Crystal record: LaYTaNbO8 (P2)

LaYTaNbO8 was derived from LaYTa2O8 (P2; itself made from YTaO4 by substitution) by replacing 50% of the Ta by Nb in an ordered pattern.

How was it computed?
VASP relaxed the cell in PBE, with PBE PAW potentials (O, Y_sv, Nb_sv, La, Ta_pv), a 520 eV cutoff, Gaussian smearing of 0.02 eV. A copy was also relaxed with the machine-learned potential MACE-MPA-0.

Computing times, on virtual CPUs of a shared server
Method | k-points | One run
PBE (VASP) | 5×4×5 | 3.4 min on 2 CPUs
MACE-MPA-0 | n/a | under 1 s on 1 CPU
One run is the wall time to compute the 12-atom cell from scratch, at fixed geometry with those k-points, plus any analysis of its bands, orbitals and charges, which differs between methods.

Where are the atoms?
{"space_group": "P2 (No. 3)", "abc_angstrom": [5.235, 5.64, 5.432], "angles": [90, 96.44, 90], "sites": [["O", "2e", 0.2543, 0.1007, 0.3486], ["O", "2e", 0.7454, 0.9118, 0.1349], ["O", "2e", 0.2747, 0.5603, 0.2395], ["O", "2e", 0.7286, 0.4309, 0.2529], ["Y", "1a", 0, 0.2343, 0], ["La", "1b", 0, 0.7638, 0.5], ["Nb", "1d", 0.5, 0.3077, 0.5], ["Ta", "1c", 0.5, 0.6869, 0]]}

La has 8 O at 2.41 to 2.63 Å; Y has 8 O at 2.32 to 2.59 Å; Ta has 6 O at 1.89 to 2.24 Å.

What does the calculation predict?
Property | PBE | MACE-MPA-0
Band gap (eV) | 3.50 | n/a
Formation energy (eV/atom) | −3.226 | −3.340
Volume per atom (Å³) | 13.28 | 13.41
Bulk modulus (GPa) | n/a | 137
Harmonic-mean hole mass (m_e) | 2.23 | n/a

In PBE the gap is indirect; the valence edge is mainly O p; the conduction edge is mainly Nb d.

What is known of its stability?
At 0 K, MACE-MPA-0 finds no imaginary vibration in a supercell of 48 atoms.